Relaxed structures: Zr6CuGa2

In Zr6CuGa2, a fraction x of the Ga atoms was replaced by Ge. Every composition used one cell of 9 atoms with 2 of these sites, and the atoms and the lattice relaxed.

Zr6CuGa2 (P-62m), relaxed in PBEsol (VASP):
{"group": "P-62m", "cell": {"a": 7.731, "c": 3.4}, "sites": [["Cu", "1a", 0, 0, 0], ["Ga", "2d", "1/3", "2/3", 0.5], ["Zr", "3f", 0, 0.403, 0], ["Zr", "3g", 0, 0.7374, 0.5]]}

Zr6CuGa2 (P-62m), relaxed in vdW-DF2 (VASP):
{"group": "P-62m", "cell": {"a": 7.992, "c": 3.495}, "sites": [["Cu", "1a", 0, 0, 0], ["Ga", "2d", "1/3", "2/3", 0.5], ["Zr", "3f", 0, 0.4023, 0], ["Zr", "3g", 0, 0.7363, 0.5]]}

Zr6CuGaGe (P-6), relaxed in PBEsol (VASP):
{"group": "P-6", "cell": {"a": 7.529, "c": 3.568}, "sites": [["Cu", "1a", 0, 0, 0], ["Ga", "1f", "2/3", "1/3", 0.5], ["Ge", "1d", "1/3", "2/3", 0.5], ["Zr", "3j", 0.0077, 0.4111, 0], ["Zr", "3k", 0.2603, 0.258, 0.5]]}

Zr6CuGaGe (P-6), relaxed in vdW-DF2 (VASP):
{"group": "P-6", "cell": {"a": 7.784, "c": 3.67}, "sites": [["Cu", "1a", 0, 0, 0], ["Ga", "1f", "2/3", "1/3", 0.5], ["Ge", "1d", "1/3", "2/3", 0.5], ["Zr", "3j", 0.0083, 0.4099, 0], ["Zr", "3k", 0.2617, 0.2587, 0.5]]}

Zr6CuGe2 (P-62m), relaxed in PBEsol (VASP):
{"group": "P-62m", "cell": {"a": 7.453, "c": 3.622}, "sites": [["Cu", "1a", 0, 0, 0], ["Ge", "2d", "1/3", "2/3", 0.5], ["Zr", "3f", 0, 0.4099, 0], ["Zr", "3g", 0, 0.7437, 0.5]]}

Zr6CuGe2 (P-62m), relaxed in vdW-DF2 (VASP):
{"group": "P-62m", "cell": {"a": 7.691, "c": 3.744}, "sites": [["Cu", "1a", 0, 0, 0], ["Ge", "2d", "1/3", "2/3", 0.5], ["Zr", "3f", 0, 0.408, 0], ["Zr", "3g", 0, 0.7432, 0.5]]}
